Relaxed structures: PdCu

In PdCu, every Pd atom was replaced by Ni, Pt or Au. Each began in the structure of PdCu, and the atoms and the lattice relaxed within its symmetry.

PdCu (Pm-3m), relaxed in r2SCAN (VASP):
{"group": "Pm-3m", "cell": {"a": 2.984}, "sites": [["Cu", "1b", 0.5, 0.5, 0.5], ["Pd", "1a", 0, 0, 0]]}

PdCu (Pm-3m), relaxed in AM05 (Quantum ESPRESSO):
{"group": "Pm-3m", "cell": {"a": 2.957}, "sites": [["Cu", "1b", 0.5, 0.5, 0.5], ["Pd", "1a", 0, 0, 0]]}

PdCu (Pm-3m), relaxed in r2SCAN-L (VASP):
{"group": "Pm-3m", "cell": {"a": 3.005}, "sites": [["Cu", "1b", 0.5, 0.5, 0.5], ["Pd", "1a", 0, 0, 0]]}

PdCu (Pm-3m), relaxed in rSCAN (GPAW):
{"group": "Pm-3m", "cell": {"a": 2.984}, "sites": [["Cu", "1b", 0.5, 0.5, 0.5], ["Pd", "1a", 0, 0, 0]]}

PdCu (Pm-3m), relaxed in HSE06 (VASP):
{"group": "Pm-3m", "cell": {"a": 3.002}, "sites": [["Cu", "1b", 0.5, 0.5, 0.5], ["Pd", "1a", 0, 0, 0]]}

PdCu (Pm-3m), relaxed in sX-LDA (VASP):
{"group": "Pm-3m", "cell": {"a": 2.971}, "sites": [["Cu", "1b", 0.5, 0.5, 0.5], ["Pd", "1a", 0, 0, 0]]}

PdCu (Pm-3m), relaxed in LDA (SIESTA):
{"group": "Pm-3m", "cell": {"a": 2.924}, "sites": [["Cu", "1b", 0.5, 0.5, 0.5], ["Pd", "1a", 0, 0, 0]]}

NiCu (Pm-3m), spin-polarized, relaxed in r2SCAN (VASP):
{"group": "Pm-3m", "cell": {"a": 2.797}, "sites": [["Cu", "1b", 0.5, 0.5, 0.5], ["Ni", "1a", 0, 0, 0]]}

NiCu (Pm-3m), spin-polarized, relaxed in r2SCAN-L (VASP):
{"group": "Pm-3m", "cell": {"a": 2.817}, "sites": [["Cu", "1b", 0.5, 0.5, 0.5], ["Ni", "1a", 0, 0, 0]]}

NiCu (Pm-3m), spin-polarized, relaxed in rSCAN (GPAW):
{"group": "Pm-3m", "cell": {"a": 2.798}, "sites": [["Cu", "1b", 0.5, 0.5, 0.5], ["Ni", "1a", 0, 0, 0]]}

PtCu (Pm-3m), unstable to distortion according to a learned potential, relaxed in r2SCAN-L (VASP):
{"group": "Pm-3m", "cell": {"a": 3.018}, "sites": [["Cu", "1b", 0.5, 0.5, 0.5], ["Pt", "1a", 0, 0, 0]]}

PtCu (Pm-3m), unstable to distortion according to a learned potential, relaxed in rSCAN (GPAW):
{"group": "Pm-3m", "cell": {"a": 2.996}, "sites": [["Cu", "1b", 0.5, 0.5, 0.5], ["Pt", "1a", 0, 0, 0]]}

AuCu (Pm-3m), relaxed in r2SCAN (VASP):
{"group": "Pm-3m", "cell": {"a": 3.074}, "sites": [["Au", "1a", 0, 0, 0], ["Cu", "1b", 0.5, 0.5, 0.5]]}

AuCu (Pm-3m), relaxed in PBEsol (VASP):
{"group": "Pm-3m", "cell": {"a": 3.05}, "sites": [["Au", "1a", 0, 0, 0], ["Cu", "1b", 0.5, 0.5, 0.5]]}

AuCu (Pm-3m), relaxed in AM05 (Quantum ESPRESSO):
{"group": "Pm-3m", "cell": {"a": 3.042}, "sites": [["Au", "1a", 0, 0, 0], ["Cu", "1b", 0.5, 0.5, 0.5]]}

AuCu (Pm-3m), relaxed in r2SCAN-L (VASP):
{"group": "Pm-3m", "cell": {"a": 3.101}, "sites": [["Au", "1a", 0, 0, 0], ["Cu", "1b", 0.5, 0.5, 0.5]]}

AuCu (Pm-3m), relaxed in rSCAN (GPAW):
{"group": "Pm-3m", "cell": {"a": 3.082}, "sites": [["Au", "1a", 0, 0, 0], ["Cu", "1b", 0.5, 0.5, 0.5]]}

AuCu (Pm-3m), relaxed in HSE06 (VASP):
{"group": "Pm-3m", "cell": {"a": 3.091}, "sites": [["Au", "1a", 0, 0, 0], ["Cu", "1b", 0.5, 0.5, 0.5]]}

AuCu (Pm-3m), relaxed in sX-LDA (VASP):
{"group": "Pm-3m", "cell": {"a": 3.082}, "sites": [["Au", "1a", 0, 0, 0], ["Cu", "1b", 0.5, 0.5, 0.5]]}

AuCu (Pm-3m), held on the lattice of PdCu, relaxed in r2SCAN (VASP):
{"group": "Pm-3m", "cell": {"a": 2.984}, "sites": [["Au", "1a", 0, 0, 0], ["Cu", "1b", 0.5, 0.5, 0.5]]}

AuCu (Pm-3m), held on the lattice of PdCu, relaxed in PBEsol (VASP):
{"group": "Pm-3m", "cell": {"a": 2.963}, "sites": [["Au", "1a", 0, 0, 0], ["Cu", "1b", 0.5, 0.5, 0.5]]}

AuCu (Pm-3m), held on the lattice of PdCu, relaxed in r2SCAN-L (VASP):
{"group": "Pm-3m", "cell": {"a": 3.005}, "sites": [["Au", "1a", 0, 0, 0], ["Cu", "1b", 0.5, 0.5, 0.5]]}

AuCu (Pm-3m), held on the lattice of PdCu, relaxed in rSCAN (GPAW):
{"group": "Pm-3m", "cell": {"a": 2.983}, "sites": [["Au", "1a", 0, 0, 0], ["Cu", "1b", 0.5, 0.5, 0.5]]}
